Relaxed structures from a DFT study of As on N's site in GaN (P63mc); neutral

They can include metastable forms, forms that only their symmetry keeps from distorting, and reference structures, such as a clean host or a free molecule. Many lattices were held, and may come from another functional.

A supercell with the defect (1 As, 36 Ga and 35 N atoms), relaxed in r2SCAN:
72
Lattice="9.567 0 0 4.7835 8.2853 0 0 0 10.3854" pbc="T T T"
Ga 4.786 4.605 0.017
Ga 9.57 7.367 0.004
As 9.564 1.838 1.91
N 3.24 1.838 1.951
N 6.321 1.838 1.951
N 4.781 4.6 1.965
N 7.943 4.647 1.951
N 11.185 4.647 1.951
N 6.403 7.315 1.951
N 12.726 7.315 1.951
N 9.564 7.362 1.962
Ga 4.781 0.916 2.598
Ga 3.184 3.678 2.592
Ga 6.378 3.678 2.592
Ga 4.781 6.445 2.592
Ga 7.972 6.443 2.599
Ga 11.157 6.443 2.599
Ga 1.805 0.794 2.705
Ga 7.756 0.794 2.705
Ga 9.564 3.926 2.705
N 3.193 3.685 4.549
N 6.38 3.685 4.549
N 4.786 6.445 4.549
N 1.642 0.897 4.632
N 4.786 0.918 4.553
N 7.931 0.897 4.632
N 9.57 3.735 4.632
N 7.979 6.448 4.553
N 11.161 6.448 4.553
Ga 9.57 1.844 5.151
Ga 3.219 1.858 5.217
Ga 6.353 1.858 5.216
Ga 4.786 4.605 5.193
Ga 7.949 4.622 5.216
Ga 11.19 4.622 5.216
Ga 6.382 7.336 5.217
Ga 12.758 7.336 5.217
Ga 9.57 7.367 5.202
N 9.564 1.839 7.124
N 3.21 1.854 7.151
N 6.352 1.854 7.151
N 4.781 4.601 7.153
N 7.945 4.613 7.151
N 11.184 4.613 7.151
N 6.374 7.334 7.151
N 12.755 7.334 7.151
N 9.564 7.362 7.155
Ga 1.619 0.903 7.711
Ga 7.942 0.903 7.711
Ga 9.564 3.712 7.711
Ga 4.781 0.916 7.805
Ga 3.193 3.684 7.807
Ga 6.369 3.684 7.807
Ga 4.781 6.434 7.807
Ga 7.972 6.443 7.805
Ga 11.156 6.443 7.805
N 1.643 0.896 9.643
N 7.93 0.897 9.643
N 9.57 3.737 9.643
N 4.786 0.92 9.75
N 3.19 3.684 9.761
N 6.382 3.684 9.76
N 4.786 6.448 9.761
N 7.978 6.448 9.75
N 11.162 6.448 9.75
Ga 9.57 1.844 10.04
Ga 3.185 1.835 10.379
Ga 6.387 1.835 10.379
Ga 7.986 4.604 10.379
Ga 11.153 4.605 10.379
Ga 6.385 7.377 10.379
Ga 12.754 7.377 10.379

A supercell with the defect (1 As, 96 Ga and 95 N atoms), relaxed in r2SCAN:
192
Lattice="12.756 0 0 6.378 11.047 0 0 0 15.5782" pbc="T T T"
Ga 4.781 4.602 0.003
Ga 7.977 4.602 0.004
Ga 6.379 7.369 0.004
As 12.755 1.84 1.924
N 6.377 1.85 1.948
N 9.558 7.359 1.948
N 15.953 7.359 1.948
N 3.271 1.835 1.955
N 9.484 1.836 1.955
N 4.782 4.602 1.96
N 7.973 4.602 1.96
N 11.124 4.675 1.955
N 14.387 4.676 1.955
N 6.377 7.365 1.96
N 12.755 7.371 1.959
N 8.017 10.057 1.955
N 11.167 10.122 1.959
N 14.343 10.122 1.959
N 17.494 10.057 1.955
Ga 4.83 0.916 2.602
Ga 7.925 0.916 2.602
Ga 3.185 3.679 2.6
Ga 6.377 3.685 2.594
Ga 9.57 3.679 2.6
Ga 4.786 6.442 2.594
Ga 7.969 6.442 2.594
Ga 11.141 6.486 2.602
Ga 14.37 6.486 2.602
Ga 6.377 9.21 2.6
Ga 9.593 9.167 2.602
Ga 12.755 9.205 2.598
Ga 15.917 9.167 2.602
Ga 1.827 0.786 2.702
Ga 10.928 0.786 2.702
Ga 12.756 3.95 2.702
N 1.642 0.894 4.631
N 4.793 0.919 4.56
N 7.964 0.919 4.56
N 11.116 0.894 4.631
N 3.188 3.682 4.561
N 6.379 3.681 4.552
N 9.57 3.682 4.561
N 12.757 3.737 4.631
N 4.783 6.445 4.552
N 7.974 6.445 4.552
N 11.16 6.453 4.561
N 14.354 6.453 4.561
N 6.379 9.209 4.561
N 9.574 9.2 4.56
N 12.757 9.206 4.556
N 15.939 9.199 4.56
Ga 3.216 1.849 5.23
Ga 6.379 1.844 5.203
Ga 9.542 1.849 5.229
Ga 12.757 1.841 5.158
Ga 4.787 4.605 5.191
Ga 7.97 4.605 5.191
Ga 11.142 4.622 5.23
Ga 14.371 4.622 5.23
Ga 6.379 7.362 5.191
Ga 9.565 7.364 5.203
Ga 12.757 7.368 5.2
Ga 15.948 7.364 5.203
Ga 7.979 10.1 5.23
Ga 11.165 10.125 5.2
Ga 14.349 10.125 5.2
Ga 17.534 10.1 5.23
N 12.755 1.84 7.132
N 4.787 4.605 7.147
N 7.968 4.605 7.147
N 6.377 7.359 7.147
N 3.199 1.846 7.174
N 6.377 1.843 7.155
N 9.556 1.846 7.174
N 11.151 4.609 7.174
N 14.359 4.609 7.174
N 9.564 7.363 7.155
N 12.755 7.365 7.154
N 15.947 7.363 7.155
N 7.972 10.114 7.174
N 11.162 10.125 7.154
N 14.349 10.125 7.153
N 17.538 10.114 7.174
Ga 1.592 0.921 7.781
Ga 4.79 0.917 7.798
Ga 7.965 0.917 7.798
Ga 11.162 0.921 7.781
Ga 3.199 3.688 7.799
Ga 6.377 3.684 7.793
Ga 9.556 3.688 7.798
Ga 12.755 3.68 7.781
Ga 4.785 6.442 7.793
Ga 7.97 6.442 7.793
Ga 11.16 6.451 7.798
Ga 14.351 6.451 7.798
Ga 6.377 9.193 7.799
Ga 9.572 9.201 7.798
Ga 12.755 9.205 7.794
Ga 15.938 9.201 7.798
N 1.597 0.92 9.739
N 4.791 0.917 9.747
N 7.966 0.917 9.747
N 11.16 0.92 9.739
N 3.198 3.688 9.744
N 6.379 3.684 9.749
N 9.559 3.688 9.744
N 12.757 3.686 9.739
N 4.785 6.444 9.749
N 7.972 6.444 9.749
N 11.162 6.452 9.747
N 14.351 6.452 9.747
N 6.379 9.197 9.744
N 9.575 9.203 9.747
N 12.757 9.206 9.748
N 15.939 9.202 9.747
Ga 3.198 1.845 10.366
Ga 6.379 1.843 10.39
Ga 9.559 1.845 10.366
Ga 12.756 1.842 10.368
Ga 4.787 4.605 10.393
Ga 7.97 4.605 10.393
Ga 11.155 4.609 10.366
Ga 14.358 4.609 10.367
Ga 6.379 7.362 10.393
Ga 9.566 7.364 10.39
Ga 12.757 7.368 10.389
Ga 15.947 7.364 10.39
Ga 7.974 10.118 10.366
Ga 11.164 10.126 10.389
Ga 14.349 10.126 10.389
Ga 17.539 10.118 10.366
N 3.206 1.849 12.314
N 6.377 1.843 12.343
N 9.548 1.849 12.314
N 12.755 1.841 12.329
N 4.784 4.603 12.347
N 7.97 4.603 12.347
N 11.144 4.614 12.314
N 14.366 4.614 12.314
N 6.377 7.362 12.347
N 9.564 7.363 12.343
N 12.755 7.365 12.341
N 15.947 7.363 12.343
N 7.973 10.106 12.314
N 11.162 10.125 12.341
N 14.349 10.125 12.341
N 17.537 10.106 12.314
Ga 1.626 0.901 12.906
Ga 11.129 0.902 12.906
Ga 12.755 3.719 12.906
Ga 4.786 0.92 12.978
Ga 7.969 0.92 12.978
Ga 3.187 3.681 12.978
Ga 6.377 3.683 12.987
Ga 9.567 3.681 12.978
Ga 4.783 6.443 12.987
Ga 7.971 6.443 12.987
Ga 11.159 6.446 12.978
Ga 14.351 6.446 12.978
Ga 6.377 9.206 12.978
Ga 9.568 9.203 12.978
Ga 12.755 9.205 12.984
Ga 15.943 9.203 12.978
N 1.643 0.893 14.839
N 11.115 0.894 14.839
N 12.757 3.739 14.839
N 4.788 0.919 14.932
N 7.969 0.919 14.932
N 3.183 3.679 14.94
N 6.379 3.685 14.942
N 9.574 3.679 14.94
N 4.785 6.444 14.941
N 7.972 6.444 14.941
N 11.162 6.449 14.932
N 14.351 6.449 14.932
N 6.379 9.214 14.94
N 9.572 9.204 14.932
N 12.757 9.206 14.938
N 15.942 9.204 14.932
Ga 12.757 1.842 15.24
Ga 3.189 1.833 15.571
Ga 6.379 1.842 15.572
Ga 9.569 1.833 15.572
Ga 11.17 4.607 15.571
Ga 14.343 4.607 15.571
Ga 9.568 7.366 15.572
Ga 12.757 7.366 15.576
Ga 15.945 7.366 15.572
Ga 7.98 10.132 15.571
Ga 11.163 10.127 15.575
Ga 14.351 10.127 15.575
Ga 17.533 10.133 15.571

A supercell with the defect (1 As, 36 Ga and 35 N atoms), relaxed in HSE06 with r2SCAN's correction to the forces for the k-mesh:
72
Lattice="9.5511 0 0 4.7755 8.2715 0 0 0 10.3603" pbc="T T T"
Ga 4.778 4.597 0.017
Ga 9.553 7.355 0.003
N 3.235 1.834 1.948
N 6.31 1.834 1.948
As 9.548 1.836 1.903
N 7.931 4.64 1.948
N 11.166 4.64 1.948
N 6.393 7.304 1.948
N 12.704 7.304 1.948
N 4.773 4.593 1.962
N 9.548 7.35 1.959
Ga 4.773 0.915 2.591
Ga 3.178 3.672 2.585
Ga 6.368 3.672 2.585
Ga 4.773 6.435 2.585
Ga 7.958 6.432 2.591
Ga 11.139 6.432 2.591
Ga 1.805 0.792 2.699
Ga 7.741 0.792 2.699
Ga 9.549 3.923 2.699
N 4.778 0.917 4.543
N 3.188 3.679 4.54
N 6.369 3.679 4.539
N 4.778 6.434 4.539
N 7.966 6.438 4.543
N 11.142 6.438 4.543
N 1.639 0.896 4.622
N 7.918 0.895 4.622
N 9.554 3.73 4.622
Ga 9.554 1.84 5.136
Ga 3.214 1.855 5.203
Ga 6.342 1.855 5.203
Ga 4.778 4.597 5.18
Ga 7.935 4.614 5.203
Ga 11.172 4.614 5.203
Ga 6.371 7.324 5.203
Ga 12.736 7.324 5.203
Ga 9.553 7.355 5.189
N 9.549 1.836 7.108
N 3.205 1.851 7.134
N 6.341 1.851 7.134
N 4.773 4.593 7.138
N 7.932 4.605 7.134
N 11.165 4.606 7.134
N 6.363 7.322 7.134
N 9.548 7.35 7.138
N 12.734 7.322 7.134
Ga 1.618 0.901 7.691
Ga 7.929 0.901 7.69
Ga 9.549 3.707 7.69
Ga 4.773 0.914 7.786
Ga 3.188 3.678 7.788
Ga 6.359 3.678 7.788
Ga 4.773 6.424 7.788
Ga 7.959 6.432 7.786
Ga 11.138 6.433 7.786
N 1.64 0.895 9.619
N 7.916 0.895 9.619
N 9.554 3.731 9.619
N 4.778 0.918 9.728
N 3.185 3.678 9.738
N 6.372 3.678 9.738
N 4.778 6.437 9.738
N 7.964 6.437 9.728
N 11.143 6.437 9.728
Ga 9.553 1.84 10.006
Ga 3.179 1.832 10.353
Ga 6.377 1.832 10.353
Ga 7.973 4.596 10.353
Ga 11.134 4.596 10.353
Ga 6.374 7.365 10.353
Ga 12.733 7.365 10.353

A supercell with the defect (1 As, 36 Ga and 35 N atoms), relaxed in PBEsol with r2SCAN's correction to the forces for the k-mesh:
72
Lattice="9.5416 0 0 4.7708 8.2633 0 0 0 10.3637" pbc="T T T"
Ga 4.774 4.593 0.019
Ga 9.544 7.348 0.004
N 3.232 1.833 1.946
N 6.304 1.834 1.946
As 9.539 1.833 1.901
N 7.921 4.634 1.946
N 11.156 4.635 1.946
N 6.385 7.295 1.946
N 12.692 7.295 1.946
N 4.768 4.588 1.962
N 9.539 7.342 1.958
Ga 4.768 0.913 2.594
Ga 3.174 3.668 2.587
Ga 6.362 3.668 2.587
Ga 4.768 6.428 2.587
Ga 7.951 6.426 2.594
Ga 11.127 6.426 2.594
Ga 1.804 0.79 2.703
Ga 7.731 0.79 2.702
Ga 9.539 3.921 2.702
N 4.774 0.916 4.543
N 3.185 3.676 4.539
N 6.363 3.676 4.539
N 4.774 6.428 4.539
N 7.959 6.432 4.543
N 11.131 6.432 4.543
N 1.639 0.895 4.624
N 7.91 0.895 4.624
N 9.545 3.727 4.624
Ga 9.545 1.839 5.135
Ga 3.212 1.854 5.206
Ga 6.336 1.854 5.206
Ga 4.774 4.593 5.183
Ga 7.927 4.61 5.206
Ga 11.162 4.611 5.206
Ga 6.365 7.316 5.206
Ga 9.544 7.348 5.193
Ga 12.724 7.316 5.206
N 3.202 1.85 7.136
N 6.334 1.849 7.135
N 9.539 1.833 7.106
N 4.768 4.588 7.139
N 7.922 4.601 7.135
N 11.155 4.601 7.135
N 6.356 7.313 7.136
N 9.539 7.342 7.14
N 12.721 7.313 7.136
Ga 1.616 0.899 7.692
Ga 7.92 0.899 7.692
Ga 9.539 3.703 7.691
Ga 4.768 0.913 7.791
Ga 3.184 3.674 7.793
Ga 6.352 3.674 7.793
Ga 4.768 6.417 7.793
Ga 7.951 6.426 7.791
Ga 11.127 6.426 7.791
N 1.64 0.893 9.62
N 7.908 0.894 9.62
N 9.545 3.73 9.62
N 4.774 0.918 9.731
N 3.182 3.674 9.741
N 6.366 3.674 9.741
N 4.774 6.431 9.741
N 7.957 6.431 9.731
N 11.133 6.431 9.731
Ga 9.545 1.839 10.008
Ga 3.176 1.83 10.358
Ga 6.372 1.83 10.358
Ga 7.966 4.591 10.358
Ga 11.123 4.591 10.358
Ga 6.367 7.359 10.358
Ga 12.721 7.359 10.358
